HfNbSiGe (Pmm2)

HfNbSiGe was built from TiNbSiGe (Pm; itself made from TiSi by substitution) by replacing Ti by Hf.

PBEsol: plane-wave DFT (VASP), gave the structure
PET-OMAD-S: machine-learned potential, relaxed for itself

Computing times, on virtual CPUs of a shared server
Method | k-points | One run
PBEsol (VASP) | 9×11×5 | 2.8 min on 4 CPUs
PET-OMAD-S | n/a | under 1 s on 1 CPU
One run is the wall time to compute the 8-atom cell from scratch, at fixed geometry with those k-points, plus any analysis of its bands, orbitals and charges, which differs between methods.

A machine-learned potential finds that this structure, once disturbed, distorts and gains at least 18 meV per atom. The density of states is a broadened average over interpolated bands, and can be 20% or more from the value at the Fermi level itself.

The crystal is orthorhombic (Pmm2). Its primitive cell in extended XYZ format, in Å:
8
Lattice="0 0 4.7177 3.7103 0 0 0 7.6478 0" pbc="T T T"
Si 0 1.912 2.099
Si 1.855 1.912 4.504
Hf 0 3.811 4.527
Hf 0 0.013 4.527
Ge 0 5.736 2.053
Ge 1.855 5.736 4.324
Nb 1.855 3.682 2.178
Nb 1.855 0.142 2.178

Property | PBEsol | PET-OMAD-S
Formation energy (eV/atom) | −0.444 | −0.458
Volume per atom (Å³) | 16.73 | 16.96
Bulk modulus (GPa) | n/a | 135
Density of states at E_F (states/eV per atom) | 0.48 | n/a

It has no band gap in PBEsol, and the states at the Fermi level are mainly Nb d and Hf d.

At 0 K, PET-OMAD-S finds it unstable, with imaginary vibration in a supercell of 32 atoms (down to 63i cm⁻¹).